Relaxed structures: Nb2Ru3Sn2

In Nb2Ru3Sn2, every Ru atom was replaced by Fe or Os. Each began in the structure of Nb2Ru3Sn2, and the atoms and the lattice relaxed within its symmetry.

Nb2Ru3Sn2 (R3m), relaxed in LDA (VASP):
{"group": "R3m", "cell": {"a": 4.401, "c": 21.335}, "sites": [["Nb", "3a", 0, 0, 0.5073], ["Nb", "3a", 0, 0, 0], ["Ru", "3a", 0, 0, 0.1283], ["Ru", "3a", 0, 0, 0.3811], ["Ru", "3a", 0, 0, 0.8764], ["Sn", "3a", 0, 0, 0.2577], ["Sn", "3a", 0, 0, 0.7461]]}

Nb2Ru3Sn2 (R3m), relaxed in mBEEF (VASP):
{"group": "R3m", "cell": {"a": 4.411, "c": 21.41}, "sites": [["Nb", "3a", 0, 0, 0.4929], ["Nb", "3a", 0, 0, 0.9999], ["Ru", "3a", 0, 0, 0.1237], ["Ru", "3a", 0, 0, 0.6189], ["Ru", "3a", 0, 0, 0.8717], ["Sn", "3a", 0, 0, 0.2536], ["Sn", "3a", 0, 0, 0.7422]]}

Nb2Ru3Sn2 (R3m), relaxed in B3LYP+SOC (our DFT code):
{"group": "R3m", "cell": {"a": 4.472, "c": 21.739}, "sites": [["Nb", "3a", 0, 0, 0.5067], ["Nb", "3a", 0, 0, 0.9999], ["Ru", "3a", 0, 0, 0.1285], ["Ru", "3a", 0, 0, 0.3807], ["Ru", "3a", 0, 0, 0.877], ["Sn", "3a", 0, 0, 0.2577], ["Sn", "3a", 0, 0, 0.7464]]}

Nb2Fe3Sn2 (R3m), relaxed in LDA (VASP):
{"group": "R3m", "cell": {"a": 4.224, "c": 20.48}, "sites": [["Fe", "3a", 0, 0, 0.128], ["Fe", "3a", 0, 0, 0.3814], ["Fe", "3a", 0, 0, 0.8758], ["Nb", "3a", 0, 0, 0.0004], ["Nb", "3a", 0, 0, 0.5066], ["Sn", "3a", 0, 0, 0.2568], ["Sn", "3a", 0, 0, 0.7479]]}

Nb2Fe3Sn2 (R3m), relaxed in mBEEF (VASP):
{"group": "R3m", "cell": {"a": 4.237, "c": 20.578}, "sites": [["Fe", "3a", 0, 0, 0.128], ["Fe", "3a", 0, 0, 0.3816], ["Fe", "3a", 0, 0, 0.8755], ["Nb", "3a", 0, 0, 0.0003], ["Nb", "3a", 0, 0, 0.5068], ["Sn", "3a", 0, 0, 0.2569], ["Sn", "3a", 0, 0, 0.7478]]}

Nb2Os3Sn2 (R3m), relaxed in LDA (VASP):
{"group": "R3m", "cell": {"a": 4.435, "c": 21.526}, "sites": [["Nb", "3a", 0, 0, 0.0003], ["Nb", "3a", 0, 0, 0.4923], ["Os", "3a", 0, 0, 0.1234], ["Os", "3a", 0, 0, 0.6188], ["Os", "3a", 0, 0, 0.8715], ["Sn", "3a", 0, 0, 0.255], ["Sn", "3a", 0, 0, 0.7417]]}

Nb2Os3Sn2 (R3m), relaxed in mBEEF (VASP):
{"group": "R3m", "cell": {"a": 4.426, "c": 21.496}, "sites": [["Nb", "3a", 0, 0, 0.5071], ["Nb", "3a", 0, 0, 0.9999], ["Os", "3a", 0, 0, 0.1284], ["Os", "3a", 0, 0, 0.3811], ["Os", "3a", 0, 0, 0.8765], ["Sn", "3a", 0, 0, 0.2579], ["Sn", "3a", 0, 0, 0.746]]}

Nb2Os3Sn2 (R3m), relaxed in B3LYP+SOC (our DFT code):
{"group": "R3m", "cell": {"a": 4.502, "c": 21.902}, "sites": [["Nb", "3a", 0, 0, 0.5069], ["Nb", "3a", 0, 0, 0.9995], ["Os", "3a", 0, 0, 0.1287], ["Os", "3a", 0, 0, 0.3809], ["Os", "3a", 0, 0, 0.8773], ["Sn", "3a", 0, 0, 0.2583], ["Sn", "3a", 0, 0, 0.7451]]}

Nb2Os3Sn2 (R3m), relaxed in HSE06 (our DFT code):
{"group": "R3m", "cell": {"a": 4.446, "c": 21.57}, "sites": [["Nb", "3a", 0, 0, 0.0003], ["Nb", "3a", 0, 0, 0.4926], ["Os", "3a", 0, 0, 0.1234], ["Os", "3a", 0, 0, 0.6187], ["Os", "3a", 0, 0, 0.8715], ["Sn", "3a", 0, 0, 0.2548], ["Sn", "3a", 0, 0, 0.7418]]}

Nb2Fe3Sn2 (R3m), held on the lattice of Nb2Ru3Sn2, relaxed in r2SCAN (our DFT code):
{"group": "R3m", "cell": {"a": 4.44, "c": 21.543}, "sites": [["Fe", "3a", 0, 0, 0.1276], ["Fe", "3a", 0, 0, 0.3821], ["Fe", "3a", 0, 0, 0.8752], ["Nb", "3a", 0, 0, 0.002], ["Nb", "3a", 0, 0, 0.505], ["Sn", "3a", 0, 0, 0.2561], ["Sn", "3a", 0, 0, 0.749]]}

Nb2Fe3Sn2 (R3m), held on the lattice of Nb2Ru3Sn2, relaxed in PBEsol (our DFT code):
{"group": "R3m", "cell": {"a": 4.417, "c": 21.402}, "sites": [["Fe", "3a", 0, 0, 0.1245], ["Fe", "3a", 0, 0, 0.618], ["Fe", "3a", 0, 0, 0.8726], ["Nb", "3a", 0, 0, 0.4951], ["Nb", "3a", 0, 0, 0.998], ["Sn", "3a", 0, 0, 0.2511], ["Sn", "3a", 0, 0, 0.7439]]}

Nb2Fe3Sn2 (R3m), held on the lattice of Nb2Ru3Sn2, relaxed in LDA (VASP):
{"group": "R3m", "cell": {"a": 4.401, "c": 21.337}, "sites": [["Fe", "3a", 0, 0, 0.1244], ["Fe", "3a", 0, 0, 0.618], ["Fe", "3a", 0, 0, 0.8725], ["Nb", "3a", 0, 0, 0.4953], ["Nb", "3a", 0, 0, 0.9979], ["Sn", "3a", 0, 0, 0.2508], ["Sn", "3a", 0, 0, 0.7441]]}

Nb2Fe3Sn2 (R3m), held on the lattice of Nb2Ru3Sn2, relaxed in mBEEF (VASP):
{"group": "R3m", "cell": {"a": 4.411, "c": 21.409}, "sites": [["Fe", "3a", 0, 0, 0.1278], ["Fe", "3a", 0, 0, 0.3821], ["Fe", "3a", 0, 0, 0.875], ["Nb", "3a", 0, 0, 0.0017], ["Nb", "3a", 0, 0, 0.5053], ["Sn", "3a", 0, 0, 0.2563], ["Sn", "3a", 0, 0, 0.7487]]}

Nb2Fe3Sn2 (R3m), held on the lattice of Nb2Ru3Sn2, relaxed in HSE06 (our DFT code):
{"group": "R3m", "cell": {"a": 4.417, "c": 21.418}, "sites": [["Fe", "3a", 0, 0, 0.1251], ["Fe", "3a", 0, 0, 0.6174], ["Fe", "3a", 0, 0, 0.872], ["Nb", "3a", 0, 0, 0.4945], ["Nb", "3a", 0, 0, 0.999], ["Sn", "3a", 0, 0, 0.2519], ["Sn", "3a", 0, 0, 0.7432]]}
